Relaxed structures: SOI2

In SOI2, every S atom was replaced by Se or Te. Each began in the structure of SOI2, and the atoms and the lattice relaxed within its symmetry.

SOI2 (P21/m), relaxed in rev-vdW-DF2 (VASP):
{"group": "P2_1/m", "cell": {"a": 4.132, "b": 13.108, "c": 4.357, "beta": 94.7}, "sites": [["I", "4f", 0.3163, 0.5991, 0.2963], ["O", "2e", 0.1275, 0.25, 0.1999], ["S", "2e", 0.0788, 0.25, 0.8624]]}

SeOI2 (Pmmn), relaxed in rev-vdW-DF2 (VASP):
{"group": "Pmmn", "origin": 2, "cell": {"a": 4.067, "b": 13.416, "c": 4.373}, "sites": [["I", "4e", 0.25, 0.5976, 0.2834], ["O", "2a", 0.25, 0.25, 0.2252], ["Se", "2a", 0.25, 0.25, 0.8489]]}

SeOI2 (Pmmn), relaxed in LDA (SIESTA):
{"group": "Pmmn", "origin": 2, "cell": {"a": 4.054, "b": 12.765, "c": 4.209}, "sites": [["I", "4e", 0.25, 0.5911, 0.287], ["O", "2a", 0.25, 0.25, 0.2651], ["Se", "2a", 0.25, 0.25, 0.868]]}

TeOI2 (Pmmn), relaxed in rev-vdW-DF2 (VASP):
{"group": "Pmmn", "origin": 2, "cell": {"a": 4.27, "b": 13.89, "c": 4.39}, "sites": [["I", "4e", 0.25, 0.5936, 0.2669], ["O", "2a", 0.25, 0.25, 0.2362], ["Te", "2a", 0.25, 0.25, 0.8162]]}

TeOI2 (started in Pmmn), relaxed in r2SCAN+D3(BJ) (VASP):
{"group": "P2_1/m", "cell": {"a": 4.239, "b": 14.08, "c": 4.455, "beta": 90.02}, "sites": [["I", "4f", 0.2497, 0.5969, 0.2612], ["O", "2e", 0.2507, 0.25, 0.2193], ["Te", "2e", 0.2506, 0.25, 0.8134]]}

SeOI2 (P21/m), held on the lattice of SOI2, relaxed in rev-vdW-DF2 (VASP):
{"group": "P2_1/m", "cell": {"a": 4.131, "b": 13.11, "c": 4.357, "beta": 94.69}, "sites": [["I", "4f", 0.2785, 0.595, 0.2865], ["O", "2e", 0.22, 0.25, 0.2311], ["Se", "2e", 0.1832, 0.25, 0.8517]]}

SeOI2 (P21/m), held on the lattice of SOI2, relaxed in r2SCAN+D3(BJ) (VASP):
{"group": "P2_1/m", "cell": {"a": 4.244, "b": 13.174, "c": 4.399, "beta": 95.32}, "sites": [["I", "4f", 0.3017, 0.5967, 0.283], ["O", "2e", 0.1574, 0.25, 0.2235], ["Se", "2e", 0.1089, 0.25, 0.8524]]}
